Relaxed structures: MoOs

Films of MoOs with (11-20) faces were cut to different thicknesses. Each has the bulk's composition, and bare surfaces. The in-plane lattice was held at the bulk's, and all atoms relaxed.

MoOs (P-6m2), relaxed in PBEsol (GPAW):
{"group": "P-6m2", "cell": {"a": 2.749, "c": 4.44}, "sites": [["Mo", "1f", "2/3", "1/3", 0.5], ["Os", "1c", "1/3", "2/3", 0]]}

The (11-20) surface of MoOs (P-6m2), 5.5 Å film, relaxed in PBEsol (GPAW):
8
Lattice="4.4399 0 0 0 4.7615 0 0 0 17.1306" pbc="T T F"
Mo 2.22 4.104 6.605
Os 0 0.696 6.744
Os 0 3.13 7.783
Mo 2.22 1.594 7.85
Os 0 0.749 9.348
Mo 2.22 3.974 9.28
Os 0 3.076 10.386
Mo 2.22 1.723 10.526

The (11-20) surface of MoOs (P-6m2), 6.9 Å film, relaxed in PBEsol (GPAW):
10
Lattice="4.4399 0 0 0 4.7615 0 0 0 18.5075" pbc="T T F"
Mo 2.22 4.094 6.56
Os 0 0.682 6.654
Mo 2.22 1.546 7.828
Os 0 3.179 7.861
Os 0 0.837 9.254
Mo 2.22 3.969 9.254
Os 0 3.179 10.647
Mo 2.22 1.546 10.679
Os 0 0.682 11.854
Mo 2.22 4.094 11.948

The (11-20) surface of MoOs (P-6m2), 8.3 Å film, relaxed in PBEsol (GPAW):
12
Lattice="4.4399 0 0 0 4.7615 0 0 0 19.8844" pbc="T T F"
Mo 2.22 4.104 6.581
Os 0 0.705 6.683
Mo 2.22 1.545 7.827
Os 0 3.185 7.824
Mo 2.22 3.962 9.223
Os 0 0.785 9.277
Os 0 3.166 10.607
Mo 2.22 1.581 10.661
Os 0 0.804 12.06
Mo 2.22 3.926 12.058
Os 0 3.086 13.202
Mo 2.22 1.723 13.304

The (11-20) surface of MoOs (P-6m2), 9.6 Å film, relaxed in PBEsol (GPAW):
14
Lattice="4.4399 0 0 0 4.7615 0 0 0 21.2612" pbc="T T F"
Mo 2.22 4.101 6.586
Os 0 0.694 6.676
Mo 2.22 1.553 7.829
Os 0 3.191 7.842
Mo 2.22 3.954 9.224
Os 0 0.804 9.269
Mo 2.22 1.581 10.631
Os 0 3.157 10.631
Os 0 0.804 11.993
Mo 2.22 3.954 12.037
Mo 2.22 1.553 13.433
Os 0 3.191 13.419
Os 0 0.694 14.585
Mo 2.22 4.101 14.675
